Relaxed structures: KAuC2

In KAuC2, a fraction x of the K atoms was replaced by Rb. Every composition used one cell of 8 atoms with 2 of these sites, and the atoms and the lattice relaxed.

KAuC2 (P42/mmc), relaxed in LDA (our DFT code):
{"group": "P4_2/mmc", "cell": {"a": 5.1, "c": 6.825}, "sites": [["Au", "2b", 0.5, 0.5, 0], ["C", "4k", 0.1213, 0.5, 0.5], ["K", "2e", 0, 0, 0.25]]}

KAuC2 (P42/mmc), relaxed in TPSS (VASP):
{"group": "P4_2/mmc", "cell": {"a": 5.183, "c": 7.942}, "sites": [["Au", "2b", 0.5, 0.5, 0], ["C", "4k", 0.12, 0.5, 0.5], ["K", "2e", 0, 0, 0.25]]}

KAuC2 (P42/mmc), relaxed in optB88-vdW (CP2K):
{"group": "P4_2/mmc", "cell": {"a": 5.179, "c": 7.334}, "sites": [["Au", "2b", 0.5, 0.5, 0], ["C", "4k", 0.1199, 0.5, 0.5], ["K", "2e", 0, 0, 0.25]]}

RbKAu2C4 (P-4m2), relaxed in PBEsol (VASP):
{"group": "P-4m2", "cell": {"a": 5.145, "c": 7.649}, "sites": [["Au", "2f", 0.5, 0.5, 0.2732], ["C", "4k", 0.1212, 0.5, 0.2702], ["K", "1d", 0, 0, 0.5], ["Rb", "1a", 0, 0, 0]]}

RbKAu2C4 (P-4m2), relaxed in LDA (our DFT code):
{"group": "P-4m2", "cell": {"a": 5.107, "c": 7.122}, "sites": [["Au", "2f", 0.5, 0.5, 0.2765], ["C", "4k", 0.1212, 0.5, 0.2721], ["K", "1d", 0, 0, 0.5], ["Rb", "1a", 0, 0, 0]]}

RbKAu2C4 (P-4m2), relaxed in TPSS (VASP):
{"group": "P-4m2", "cell": {"a": 5.191, "c": 8.218}, "sites": [["Au", "2f", 0.5, 0.5, 0.266], ["C", "4k", 0.1199, 0.5, 0.265], ["K", "1d", 0, 0, 0.5], ["Rb", "1a", 0, 0, 0]]}

RbKAu2C4 (P-4m2), relaxed in optB88-vdW (CP2K):
{"group": "P-4m2", "cell": {"a": 5.187, "c": 7.599}, "sites": [["Au", "2f", 0.5, 0.5, 0.2677], ["C", "4k", 0.1197, 0.5, 0.2665], ["K", "1d", 0, 0, 0.5], ["Rb", "1a", 0, 0, 0]]}

RbAuC2 (P42/mmc), relaxed in r2SCAN (our DFT code):
{"group": "P4_2/mmc", "cell": {"a": 5.165, "c": 8.013}, "sites": [["Au", "2b", 0.5, 0.5, 0], ["C", "4k", 0.1199, 0.5, 0.5], ["Rb", "2e", 0, 0, 0.25]]}

RbAuC2 (P42/mmc), relaxed in LDA (our DFT code) (doubtful: it relaxed to a cell whose proportions differ from the given one's by over 8%):
{"group": "P4_2/mmc", "cell": {"a": 5.113, "c": 7.328}, "sites": [["Au", "2b", 0.5, 0.5, 0], ["C", "4k", 0.1211, 0.5, 0.5], ["Rb", "2e", 0, 0, 0.25]]}

RbAuC2 (P42/mmc), relaxed in TPSS (VASP):
{"group": "P4_2/mmc", "cell": {"a": 5.198, "c": 8.548}, "sites": [["Au", "2b", 0.5, 0.5, 0], ["C", "4k", 0.1198, 0.5, 0.5], ["Rb", "2e", 0, 0, 0.25]]}

RbAuC2 (P42/mmc), relaxed in optB88-vdW (CP2K):
{"group": "P4_2/mmc", "cell": {"a": 5.195, "c": 7.878}, "sites": [["Au", "2b", 0.5, 0.5, 0], ["C", "4k", 0.1196, 0.5, 0.5], ["Rb", "2e", 0, 0, 0.25]]}
